Relaxed structures: AlIr

Films of AlIr with (11-20) faces were cut to different thicknesses. Each has the bulk's composition, and bare surfaces. Indices refer to the conventional cell of the ordered crystal (R-3m). On the cubic axes of the simpler crystal in which Al and Ir aren't told apart, (11-20) is of the type {110}. The in-plane lattice was held at the bulk's, and all atoms relaxed.

AlIr (R-3m), relaxed in LDA (VASP):
{"group": "R-3m", "cell": {"a": 2.808, "c": 12.112}, "sites": [["Al", "3a", 0, 0, 0], ["Ir", "3b", 0, 0, 0.5]]}

AlIr (R-3m), relaxed in PBE (CP2K):
{"group": "R-3m", "cell": {"a": 2.838, "c": 12.282}, "sites": [["Al", "3a", 0, 0, 0], ["Ir", "3b", 0, 0, 0.5]]}

The (11-20) surface of AlIr (R-3m), 4.2 Å film, relaxed in LDA (VASP):
6
Lattice="4.3496 0.0008 0 -1.8147 4.5139 0 0 0 15.8016" pbc="T T F"
Al -0.907 2.257 6.444
Ir 2.175 0 6.595
Al 0 0 7.901
Ir 1.267 2.257 7.901
Ir 2.175 0 9.207
Al -0.907 2.257 9.358

The (11-20) surface of AlIr (R-3m), 4.2 Å film, relaxed in PBE (CP2K):
6
Lattice="4.4096 0.0067 0 -1.8337 4.5611 0 0 0 15.8016" pbc="T T F"
Al -0.917 2.281 6.435
Ir 2.205 0.003 6.578
Al 0 0 7.901
Ir 1.288 2.284 7.901
Ir 2.205 0.003 9.224
Al -0.917 2.281 9.367

The (11-20) surface of AlIr (R-3m), 5.6 Å film, relaxed in LDA (VASP):
8
Lattice="4.3496 0.0008 0 -1.8147 4.5139 0 0 0 17.2025" pbc="T T F"
Al -0.907 2.257 6.403
Ir 2.175 0 6.717
Ir 1.267 2.257 7.721
Al 0 0 7.896
Al -0.907 2.257 9.306
Ir 2.175 0 9.481
Ir 1.267 2.257 10.486
Al 0 0 10.8

The (11-20) surface of AlIr (R-3m), 5.6 Å film, relaxed in PBE (CP2K):
8
Lattice="4.4096 0.0067 0 -1.8337 4.5611 0 0 0 17.2025" pbc="T T F"
Al -0.917 2.281 6.39
Ir 2.205 0.003 6.693
Ir 1.288 2.284 7.701
Al 0 0 7.894
Al -0.917 2.281 9.308
Ir 2.205 0.003 9.502
Ir 1.288 2.284 10.51
Al 0 0 10.813

The (11-20) surface of AlIr (R-3m), 7.0 Å film, relaxed in LDA (VASP):
10
Lattice="4.3496 0.0008 0 -1.8147 4.5139 0 0 0 18.6033" pbc="T T F"
Al -0.907 2.257 6.459
Ir 2.175 0 6.633
Al 0 0 7.819
Ir 1.267 2.257 7.906
Ir 2.175 0 9.302
Al -0.907 2.257 9.302
Ir 1.267 2.257 10.697
Al 0 0 10.784
Ir 2.175 0 11.97
Al -0.907 2.257 12.144

The (11-20) surface of AlIr (R-3m), 7.0 Å film, relaxed in PBE (CP2K):
10
Lattice="4.4096 0.0067 0 -1.8337 4.5611 0 0 0 18.6033" pbc="T T F"
Al -0.917 2.281 6.441
Ir 2.205 0.003 6.6
Al 0 0 7.805
Ir 1.288 2.284 7.893
Ir 2.205 0.003 9.302
Al -0.917 2.281 9.302
Ir 1.288 2.284 10.71
Al 0 0 10.799
Ir 2.205 0.003 12.004
Al -0.917 2.281 12.163

The (11-20) surface of AlIr (R-3m), 8.4 Å film, relaxed in LDA (VASP):
12
Lattice="4.3496 0.0008 0 -1.8147 4.5139 0 0 0 20.0041" pbc="T T F"
Al -0.907 2.257 6.419
Ir 2.175 0 6.675
Al 0 0 7.844
Ir 1.267 2.257 7.833
Al -0.907 2.257 9.271
Ir 2.175 0 9.378
Ir 1.267 2.257 10.626
Al 0 0 10.733
Ir 2.175 0 12.171
Al -0.907 2.257 12.16
Ir 1.267 2.257 13.329
Al 0 0 13.585

The (11-20) surface of AlIr (R-3m), 8.4 Å film, relaxed in PBE (CP2K):
12
Lattice="4.4096 0.0067 0 -1.8337 4.5611 0 0 0 20.0041" pbc="T T F"
Al -0.917 2.281 6.402
Ir 2.205 0.003 6.628
Al 0 0 7.82
Ir 1.288 2.284 7.82
Al -0.917 2.281 9.275
Ir 2.205 0.003 9.361
Ir 1.288 2.284 10.643
Al 0 0 10.729
Ir 2.205 0.003 12.184
Al -0.917 2.281 12.184
Ir 1.288 2.284 13.376
Al 0 0 13.603
